Crystal record: Ag2LiInBr2Cl4 (P1)

Ag2LiInBr2Cl4 was modelled from Na2LiInBr6 (R3) by replacing 66.7% of the Br by Cl in an ordered pattern, then replacing Na by Ag.

r2SCAN: meta-GGA DFT, gave the structure
HSE06: hybrid DFT, at the r2SCAN geometry
PBEsol: plane-wave DFT, relaxed for itself

Computing times, on virtual CPUs of a shared AMD EPYC server
Method | k-points | One run
r2SCAN | 5×4×5 | 2.2 min on 1 CPU
PBEsol | 5×4×5 | 85 s on 1 CPU
r2SCAN+D4 | 5×4×5 | 88 s on 1 CPU
HSE06 | 3×3×3 | 79 s on 1 CPU
r2SCAN0 | 3×3×3 | 84 s on 2 CPUs
One run is the wall time to compute the 10-atom cell from scratch, at fixed geometry with those k-points, plus any analysis of its bands, orbitals and charges, which differs between methods.

The formation energy's elemental references include the Br2 molecule.

The crystal is triclinic (P1). Its primitive cell in extended XYZ format, in Å:
10
Lattice="-0.2674 6.5311 -3.8562 -3.603 6.521 1.9768 3.065 6.5902 1.966" pbc="T T T"
Li -0.778 16.205 0.032
Ag -0.535 13.037 3.787
Ag -0.407 9.785 0.061
Cl 0.746 11.298 -1.973
Cl 0.749 11.339 2.099
Cl -1.663 8.435 2.065
Cl 2.023 8.506 0.142
Br -2.672 11.514 0.138
Br -1.5 8.273 -2.049
In -0.14 3.454 0.033

Band gap (eV): r2SCAN gives 2.14, HSE06 gives 3.00, PBEsol gives 1.44
Formation energy (eV/atom): r2SCAN gives −1.158, PBEsol gives −0.968
Volume per atom (Å³): r2SCAN gives 25.45, PBEsol gives 24.43
Mean static permittivity: r2SCAN gives 8.6, PBEsol gives 9.1

In r2SCAN the gap is nearly direct; the valence edge is mainly Ag d and Br p. r2SCAN0 typically makes a semiconductor's gap 0.7 eV too wide. The hybrid r2SCAN0 in a DFT program disagrees on the band gap, giving 4.07 eV. The machine-learned potential MACE-MPA-0 has no result, as it relaxes the crystal to another structure.

At 0 K, r2SCAN finds no imaginary vibration at the zone centre.